Relaxed structures: Ta5MoN6

The amount of P in Ta5MoN6 was varied, by putting it in place of one N atom in cells of 36 and 12 atoms. In each cell the atoms and the lattice relaxed.

Ta5MoN6 (P-6), relaxed in PBEsol:
{"group": "P-6", "cell": {"a": 5.167, "c": 5.771}, "sites": [["Mo", "1a", 0, 0, 0], ["N", "6l", 0.0592, 0.3335, 0.2484], ["Ta", "1b", 0, 0, 0.5], ["Ta", "1c", "1/3", "2/3", 0], ["Ta", "1d", "1/3", "2/3", 0.5], ["Ta", "2i", "2/3", "1/3", 0.2484]]}

Ta5MoN6 (P-6), relaxed in r2SCAN+SOC:
{"group": "P-6", "cell": {"a": 5.19, "c": 5.799}, "sites": [["Mo", "1a", 0, 0, 0], ["N", "6l", 0.0582, 0.3345, 0.2489], ["Ta", "1b", 0, 0, 0.5], ["Ta", "1c", "1/3", "2/3", 0], ["Ta", "1d", "1/3", "2/3", 0.5], ["Ta", "2i", "2/3", "1/3", 0.2486]]}

Ta5MoN6 (P-6), relaxed in HSE06:
{"group": "P-6", "cell": {"a": 5.171, "c": 5.781}, "sites": [["Mo", "1a", 0, 0, 0], ["N", "6l", 0.059, 0.3342, 0.2482], ["Ta", "1b", 0, 0, 0.5], ["Ta", "1c", "1/3", "2/3", 0], ["Ta", "1d", "1/3", "2/3", 0.5], ["Ta", "2i", "2/3", "1/3", 0.2481]]}

Ta5MoN6 (P-6), relaxed in HISS:
{"group": "P-6", "cell": {"a": 5.153, "c": 5.769}, "sites": [["Mo", "1a", 0, 0, 0], ["N", "6l", 0.0594, 0.3349, 0.2483], ["Ta", "1b", 0, 0, 0.5], ["Ta", "1c", "1/3", "2/3", 0], ["Ta", "1d", "1/3", "2/3", 0.5], ["Ta", "2i", "2/3", "1/3", 0.2486]]}

P substituting for N in Ta5MoN6 (P-6), 5.56% P, relaxed in r2SCAN:
36
Lattice="5.2602 0.0004 5.8459 -2.6241 4.5684 5.8408 -2.6042 -4.5332 5.8224" pbc="T T T"
Ta 0.047 -0.095 2.848
N -1.022 -1.308 4.356
N 1.63 -0.289 4.374
P -0.674 1.469 4.466
Mo 0.123 -0.157 5.903
N -3.184 -2.998 7.263
Ta 0.03 -3.014 7.303
N -1.004 -1.265 7.284
N 4.245 -1.278 7.266
N 1.671 -0.26 7.34
Ta -2.584 1.542 7.261
Ta 2.638 1.531 7.315
N -0.538 1.561 7.303
N -1 4.326 7.288
Ta -2.578 -1.407 8.712
Ta 0.015 0.017 8.741
Ta 2.649 -1.527 8.758
Ta 0.005 3.055 8.762
Ta -0.001 -3.014 10.208
N 2.044 -3.007 10.219
N -0.993 -1.209 10.21
N 1.57 -0.31 10.21
N -3.617 -0.177 10.203
N -0.536 1.543 10.215
Ta 2.329 1.542 10.207
Ta -2.587 1.552 10.205
N 1.555 3.387 10.223
Mo 2.65 -4.502 11.659
Ta 2.651 -1.502 11.659
Ta -2.527 -1.343 11.718
Mo 0.039 0.019 11.675
Ta 0.023 3.058 11.684
N 1.647 -0.219 13.103
N -0.55 1.551 13.141
N -0.967 -1.218 13.159
Ta 0.035 0.052 14.591

P substituting for N in Ta5MoN6 (P-6), 5.56% P, relaxed in PBEsol:
36
Lattice="5.2351 -0.0012 5.8146 -2.6138 4.543 5.8104 -2.593 -4.5093 5.7936" pbc="T T T"
Ta 0.047 -0.096 2.831
N -1.013 -1.288 4.339
N 1.61 -0.291 4.352
P -0.679 1.459 4.444
Ta 2.633 -1.503 5.813
Mo 0.119 -0.159 5.875
N -3.162 -2.99 7.229
N -1.003 -1.252 7.248
N 4.225 -1.265 7.221
Ta -2.573 1.532 7.219
N -1.005 4.298 7.246
Ta 0.029 -2.999 7.264
N 1.654 -0.265 7.302
N -0.527 1.544 7.254
Ta 2.625 1.521 7.276
Ta 2.638 -1.519 8.713
Ta -2.568 -1.402 8.666
Ta 0.014 0.014 8.696
Ta 0.005 3.039 8.716
Ta -0.003 -3 10.16
N 2.042 -2.996 10.17
N -0.992 -1.198 10.161
N 1.553 -0.319 10.159
N -3.609 -0.185 10.155
Ta -2.574 1.543 10.152
N -0.525 1.528 10.165
Ta 2.303 1.534 10.155
N 1.544 3.384 10.172
Mo 2.639 -4.481 11.597
Ta 2.64 -1.495 11.599
Mo 0.037 0.016 11.614
Ta -2.515 -1.339 11.659
N 1.629 -0.224 13.032
N -0.962 -1.205 13.092
N -0.543 1.536 13.071
Ta 0.034 0.051 14.516

P substituting for N in Ta5MoN6 (P-6), 5.56% P, relaxed in HSE06:
36
Lattice="5.2482 -0.0032 5.8319 -2.6163 4.5465 5.8225 -2.5888 -4.5053 5.8028" pbc="T T T"
Ta 0.05 -0.089 2.835
N -1.016 -1.288 4.341
N 1.625 -0.293 4.359
P -0.676 1.447 4.468
Ta -2.592 -1.479 5.793
Ta 2.642 -1.503 5.829
Mo 0.152 -0.161 5.887
N -3.162 -2.977 7.236
N 4.239 -1.269 7.243
Ta -2.573 1.537 7.232
Ta 0.037 -2.996 7.279
N -0.997 -1.25 7.261
N 1.676 -0.261 7.328
N -0.528 1.549 7.268
Ta 2.635 1.524 7.298
N -1.001 4.3 7.262
Ta 2.651 -1.516 8.737
Ta -2.567 -1.403 8.685
Ta 0.022 0.017 8.714
Ta 0.006 3.037 8.734
Ta 0.009 -2.995 10.175
N 2.053 -2.99 10.195
N -0.988 -1.198 10.182
N 1.565 -0.31 10.184
N -3.604 -0.178 10.174
N -0.528 1.534 10.184
Ta 2.32 1.537 10.178
Ta -2.576 1.55 10.175
N 1.549 3.375 10.197
Mo 2.653 -4.478 11.625
Mo 0.043 0.018 11.64
Ta -2.512 -1.333 11.681
N -0.957 -1.203 13.116
N 1.645 -0.222 13.063
N -0.536 1.544 13.101
Ta 0.044 0.054 14.548

P substituting for N in Ta5MoN6 (P-6), 5.56% P, relaxed in HISS:
36
Lattice="5.234 -0.0039 5.8234 -2.6079 4.5302 5.8122 -2.5776 -4.4856 5.7911" pbc="T T T"
Ta 0.052 -0.086 2.829
N -1.014 -1.281 4.33
N 1.626 -0.294 4.343
P -0.676 1.436 4.464
Ta -2.58 -1.467 5.782
Ta 2.633 -1.495 5.82
Mo 0.173 -0.157 5.873
N -3.148 -2.958 7.221
N 4.225 -1.267 7.234
N -0.993 -1.241 7.246
Ta -2.565 1.533 7.223
N -0.994 4.282 7.248
Ta 0.04 -2.981 7.268
N 1.68 -0.259 7.326
N -0.526 1.544 7.256
Ta 2.63 1.519 7.293
Ta 2.648 -1.51 8.726
Ta -2.556 -1.399 8.67
Ta 0.025 0.019 8.7
Ta 0.007 3.025 8.717
Ta 0.014 -2.981 10.149
N 2.052 -2.974 10.177
N -0.984 -1.193 10.162
N 1.565 -0.309 10.168
N -3.588 -0.177 10.156
Ta -2.566 1.547 10.155
N -0.525 1.533 10.164
Ta 2.315 1.533 10.16
N 1.543 3.361 10.179
Mo 2.647 -4.458 11.606
Mo 0.042 0.021 11.62
Ta -2.503 -1.329 11.657
N 1.644 -0.223 13.043
N -0.954 -1.197 13.091
N -0.531 1.543 13.08
Ta 0.049 0.055 14.524

P substituting for N in Ta5MoN6 (P-6), 16.7% P, relaxed in r2SCAN:
12
Lattice="5.3521 -0.0475 0.031 -2.7174 4.6878 0.0147 0.0348 0.0387 5.9013" pbc="T T T"
Ta 0.071 3.26 0.054
Mo -2.577 4.507 0.05
N -0.577 1.624 1.512
Ta 2.71 1.566 1.506
N 1.665 3.338 1.515
N -0.984 4.455 1.497
Ta 0.015 3.199 2.94
Ta -2.642 4.641 2.891
Ta 2.353 1.576 4.415
N 1.583 3.43 4.409
N -1.075 4.384 4.413
P -0.698 1.527 4.548

P substituting for N in Ta5MoN6 (P-6), 16.7% P, relaxed in PBEsol:
12
Lattice="5.3319 -0.0504 0.0301 -2.7099 4.6585 0.0151 0.0339 0.0386 5.8699" pbc="T T T"
Mo -2.564 4.468 0.05
Ta 0.075 3.245 0.055
N -0.568 1.605 1.497
Ta 2.699 1.553 1.49
N 1.658 3.322 1.506
N -0.992 4.42 1.488
Ta 0.016 3.18 2.923
Ta -2.632 4.613 2.874
Ta 2.333 1.567 4.397
N 1.575 3.425 4.388
N -1.083 4.346 4.389
P -0.699 1.515 4.532

P substituting for N in Ta5MoN6 (P-6), 16.7% P, relaxed in r2SCAN+SOC:
12
Lattice="5.3508 -0.0456 0.0308 -2.7151 4.6852 0.0137 0.0346 0.0373 5.8991" pbc="T T T"
Mo -2.576 4.506 0.05
Ta 0.072 3.258 0.053
N -0.576 1.62 1.509
Ta 2.71 1.565 1.504
N 1.666 3.337 1.514
N -0.981 4.453 1.495
Ta 0.017 3.197 2.937
Ta -2.639 4.637 2.889
Ta 2.351 1.575 4.413
N 1.584 3.429 4.407
N -1.073 4.382 4.411
P -0.699 1.527 4.544

P substituting for N in Ta5MoN6 (P-6), 16.7% P, relaxed in HSE06:
12
Lattice="5.3448 -0.0503 0.0357 -2.7164 4.6561 0.0087 0.0401 0.034 5.8818" pbc="T T T"
Ta 0.07 3.245 0.051
Mo -2.572 4.483 0.051
N -0.566 1.598 1.486
Ta 2.709 1.55 1.498
N 1.657 3.314 1.51
N -0.986 4.418 1.488
Ta 0.018 3.174 2.927
Ta -2.637 4.605 2.873
Ta 2.351 1.563 4.4
N 1.582 3.411 4.399
N -1.079 4.347 4.401
P -0.698 1.509 4.537

P substituting for N in Ta5MoN6 (P-6), 16.7% P, relaxed in HISS:
12
Lattice="5.3266 -0.0512 0.0375 -2.708 4.6399 0.0065 0.042 0.0323 5.8702" pbc="T T T"
Ta 0.064 3.229 0.049
Mo -2.566 4.477 0.05
Ta 2.702 1.545 1.498
N -0.561 1.59 1.48
N 1.646 3.301 1.508
N -0.978 4.401 1.486
Ta 0.018 3.16 2.921
Ta -2.628 4.588 2.866
Ta 2.345 1.556 4.389
N 1.575 3.395 4.391
N -1.071 4.331 4.392
P -0.695 1.502 4.524
